Relaxed structures: HfWVC3

The V and W atoms of HfWVC3 were arranged in different patterns on the sites that they share. All patterns used one cell of 12 atoms with 4 of these sites, and the atoms and the lattice relaxed.

HfWVC3 (P-3m1), P-3m1 order with 0% unlike pairs, relaxed in PBE:
{"group": "P-3m1", "cell": {"a": 3.108, "c": 15.235}, "sites": [["C", "1a", 0, 0, 0], ["C", "1b", 0, 0, 0.5], ["C", "2d", "1/3", "2/3", 0.3341], ["C", "2d", "1/3", "2/3", 0.8478], ["Hf", "2c", 0, 0, 0.2419], ["V", "2d", "1/3", "2/3", 0.0736], ["W", "2d", "1/3", "2/3", 0.5844]]}
